Relaxed structures: Pb3Cd2S5

One point defect at a time was put into Pb3Cd2S5: S vacancy (site 2 of 3); S vacancy (site 3 of 3); Cd-on-Pb antisite (site 2 of 2). The perfect cell has 30 atoms. Its lattice was held, and the atoms relaxed.

Pb3Cd2S5 (C2/m), relaxed in r2SCAN (VASP):
{"group": "C2/m", "cell": {"a": 7.053, "b": 4.072, "c": 16.841, "beta": 98.03}, "sites": [["Cd", "4i", 0.1012, 0.5, 0.8035], ["Pb", "2a", 0, 0, 0], ["Pb", "4i", 0.2019, 0, 0.607], ["S", "2d", 0, 0.5, 0.5], ["S", "4i", 0.0943, 0, 0.2845], ["S", "4i", 0.203, 0.5, 0.1085]]}

A neutral S vacancy (site 2 of 3) in Pb3Cd2S5 (C2/m), 30-atom cell, relaxed in r2SCAN (VASP):
29
Lattice="-6.1075 3.5259 -0.0001 0.0002 7.0522 0.0001 -2.0362 -1.1756 -16.6761" pbc="T T T"
Pb -4.069 2.351 -16.66
Pb -6.106 5.878 -16.66
S -2.041 3.438 -14.947
S -6.036 3.567 -14.907
S -4.15 7.092 -14.947
Cd -2.021 1.189 -13.332
Cd -4.085 4.694 -13.327
Cd -6.089 8.233 -13.332
S -2.048 5.87 -12.045
S -4.039 2.338 -11.933
S -6.102 5.911 -11.933
Pb -2.035 3.524 -10.057
Pb -4.073 7.054 -10.057
Pb -6.11 3.524 -10.042
S -2.016 1.187 -8.341
S -4.104 4.683 -8.339
S -6.087 8.238 -8.341
Pb -4.3 2.476 -6.488
Pb -6.113 5.616 -6.488
Pb -1.83 5.996 -6.503
S -2.036 3.538 -4.761
S -4.062 7.046 -4.761
Cd -2.184 1.259 -3.256
Cd -6.109 8.057 -3.256
Cd -3.925 4.786 -3.245
S -4.204 2.415 -1.931
S -6.118 5.73 -1.931
S -1.907 5.951 -1.92
Pb -0.002 7.051 0

A neutral S vacancy (site 2 of 3) in Pb3Cd2S5 (C2/m), 30-atom cell, relaxed in PBEsol (VASP):
29
Lattice="-6.0518 3.4941 -0.0002 -0.0001 6.9881 0.0002 -2.018 -1.1651 -16.4296" pbc="T T T"
Pb -2.019 5.823 -16.411
S -2.023 3.427 -14.703
S -6.002 3.523 -14.687
S -4.096 7.017 -14.703
Cd -2.01 1.176 -13.146
Cd -4.037 4.658 -13.142
Cd -6.038 8.154 -13.146
S -4.02 2.329 -11.752
S -6.044 5.837 -11.752
S -2.007 5.829 -11.831
Pb -6.056 3.492 -9.878
Pb -2.015 3.496 -9.919
Pb -4.032 6.989 -9.919
S -2.034 1.195 -8.183
S -4.024 4.665 -8.18
S -6.034 8.123 -8.183
Pb -4.242 2.446 -6.377
Pb -6.054 5.585 -6.377
Pb -1.833 5.93 -6.402
S -2.018 3.499 -4.714
S -4.031 6.986 -4.714
Cd -2.131 1.227 -3.232
Cd -3.932 4.718 -3.232
Cd -6.055 8.023 -3.232
S -4.144 2.382 -1.902
S -6.061 5.702 -1.902
S -1.913 5.883 -1.902
Pb -2.018 3.498 -0.019
Pb -4.031 6.986 -0.019

A neutral S vacancy (site 3 of 3) in Pb3Cd2S5 (C2/m), 30-atom cell, relaxed in r2SCAN (VASP):
{"group": "C2/m", "cell": {"a": 7.053, "b": 12.215, "c": 16.841, "beta": 98.03}, "sites": [["Cd", "4i", 0.101, 0.5, 0.801], ["Cd", "8j", 0.1008, 0.1665, 0.8022], ["Pb", "2a", 0, 0, 0], ["Pb", "4g", 0, 0.3333, 0], ["Pb", "4i", 0.216, 0, 0.6029], ["Pb", "8j", 0.194, 0.34, 0.6028], ["S", "4h", 0, 0.1664, 0.5], ["S", "4i", 0.0919, 0, 0.2875], ["S", "4i", 0.203, 0.5, 0.1093], ["S", "8j", 0.0973, 0.3316, 0.2871], ["S", "8j", 0.2037, 0.1664, 0.1096]]}

A neutral S vacancy (site 3 of 3) in Pb3Cd2S5 (C2/m), 30-atom cell, relaxed in PBEsol (VASP):
{"group": "C2/m", "cell": {"a": 6.988, "b": 12.104, "c": 16.594, "beta": 98.08}, "sites": [["Cd", "4i", 0.1011, 0.5, 0.8002], ["Cd", "8j", 0.1011, 0.1665, 0.8024], ["Pb", "2a", 0, 0, 0], ["Pb", "4g", 0, 0.3332, 0], ["Pb", "4i", 0.2167, 0, 0.6025], ["Pb", "8j", 0.1935, 0.3402, 0.6025], ["S", "4h", 0, 0.1663, 0.5], ["S", "4i", 0.0909, 0, 0.2875], ["S", "4i", 0.2028, 0.5, 0.1097], ["S", "8j", 0.0976, 0.3311, 0.2869], ["S", "8j", 0.2041, 0.1662, 0.11]]}

A neutral Cd-on-Pb antisite (site 2 of 2) in Pb3Cd2S5 (C2/m), 30-atom cell, relaxed in r2SCAN (VASP):
30
Lattice="-6.1075 3.5259 -0.0001 0.0002 7.0522 0.0001 -2.0362 -1.1756 -16.6761" pbc="T T T"
S -6.113 3.523 -14.874
S -2.051 3.554 -14.872
S -4.055 7.025 -14.872
Cd -2.036 1.188 -13.376
Cd -4.083 4.695 -13.371
Cd -6.097 8.221 -13.376
S -4.07 2.346 -11.928
S -6.111 5.88 -11.928
S -2.026 5.883 -11.853
Pb -6.121 3.518 -10.059
Pb -2.036 3.532 -10.058
Pb -4.066 7.049 -10.058
S -2.037 1.059 -8.251
S -6.209 8.284 -8.251
S -3.962 4.765 -8.24
Pb -4.069 2.354 -6.551
Pb -6.103 5.878 -6.551
Cd -2.038 5.876 -6.523
S -6.235 3.452 -4.847
S -2.039 3.658 -4.845
S -3.959 6.983 -4.845
Cd -2.036 1.165 -3.327
Cd -4.057 4.71 -3.321
Cd -6.116 8.232 -3.327
S -4.065 2.348 -1.903
S -6.107 5.884 -1.903
S -2.043 5.873 -1.77
Pb -2.035 3.533 -0.018
Pb -4.065 7.05 -0.018
Pb -0.003 7.05 -0.009

A neutral Cd-on-Pb antisite (site 2 of 2) in Pb3Cd2S5 (C2/m), 30-atom cell, relaxed in PBEsol (VASP):
30
Lattice="-6.0518 3.4941 -0.0002 -0.0001 6.9881 0.0002 -2.018 -1.1651 -16.4296" pbc="T T T"
S -6.055 3.492 -14.646
S -2.031 3.516 -14.645
S -4.022 6.965 -14.645
Cd -2.016 1.172 -13.182
Cd -4.039 4.656 -13.174
Cd -6.045 8.15 -13.182
S -4.032 2.325 -11.753
S -6.054 5.828 -11.753
S -2.006 5.83 -11.691
Pb -6.059 3.49 -9.914
Pb -2.018 3.491 -9.914
Pb -4.037 6.989 -9.914
S -2.019 1.052 -8.128
S -3.927 4.721 -8.118
S -6.15 8.208 -8.128
Pb -4.032 2.332 -6.453
Pb -6.048 5.824 -6.453
Cd -2.02 5.822 -6.43
S -6.181 3.419 -4.771
S -2.022 3.624 -4.764
S -3.925 6.919 -4.764
Cd -2.019 1.159 -3.277
Cd -4.027 4.663 -3.271
Cd -6.058 8.154 -3.277
S -4.032 2.327 -1.872
S -6.052 5.827 -1.872
S -2.022 5.821 -1.754
Pb -6.053 3.494 -0.017
Pb -2.016 3.499 -0.017
Pb -4.03 6.987 -0.017
